Relaxed structures: SrAg2Si2

Films of SrAg2Si2 with (100) faces were cut to different thicknesses. Each has the bulk's composition, and bare surfaces. The in-plane lattice was held at the bulk's, and all atoms relaxed.

SrAg2Si2 (I4/mmm), relaxed in PBE (VASP):
{"group": "I4/mmm", "cell": {"a": 4.418, "c": 10.519}, "sites": [["Ag", "4d", 0, 0.5, 0.25], ["Si", "4e", 0, 0, 0.3887], ["Sr", "2a", 0, 0, 0]]}

The (100) surface of SrAg2Si2 (I4/mmm), 4.4 Å film, relaxed in PBE (VASP):
10
Lattice="10.5187 0 0 0 4.4178 0 0 0 15.2089" pbc="T T F"
Si 1.163 2.209 6.484
Sr 5.259 2.209 6.522
Si 9.356 2.209 6.484
Ag 2.433 0 6.649
Ag 8.085 0 6.649
Ag 2.826 2.209 8.56
Ag 7.693 2.209 8.56
Sr 0 0 8.687
Si 4.096 0 8.725
Si 6.423 0 8.725

The (100) surface of SrAg2Si2 (I4/mmm), 6.6 Å film, relaxed in PBE (VASP):
15
Lattice="10.5187 0 0 0 4.4178 0 0 0 17.4178" pbc="T T F"
Si 1.147 2.209 6.382
Si 9.371 2.209 6.382
Ag 2.427 0 6.636
Ag 8.092 0 6.636
Sr 5.259 2.209 6.618
Sr 0 0 8.709
Si 4.06 0 8.709
Si 6.459 0 8.709
Ag 2.641 2.209 8.709
Ag 7.878 2.209 8.709
Ag 2.427 0 10.781
Ag 8.092 0 10.781
Sr 5.259 2.209 10.8
Si 1.147 2.209 11.036
Si 9.371 2.209 11.036

The (100) surface of SrAg2Si2 (I4/mmm), 8.8 Å film, relaxed in PBE (VASP):
20
Lattice="10.5187 0 0 0 4.4178 0 0 0 19.6267" pbc="T T F"
Si 1.151 2.209 6.44
Si 9.368 2.209 6.44
Ag 2.423 0 6.624
Ag 8.096 0 6.624
Sr 5.259 2.209 6.582
Si 4.078 0 8.623
Si 6.441 0 8.623
Sr 0 0 8.783
Ag 2.608 2.209 8.753
Ag 7.91 2.209 8.753
Sr 5.259 2.209 10.843
Ag 2.651 0 10.874
Ag 7.868 0 10.874
Si 1.182 2.209 11.004
Si 9.337 2.209 11.004
Sr 0 0 13.044
Ag 2.837 2.209 13.003
Ag 7.682 2.209 13.003
Si 4.108 0 13.187
Si 6.41 0 13.187
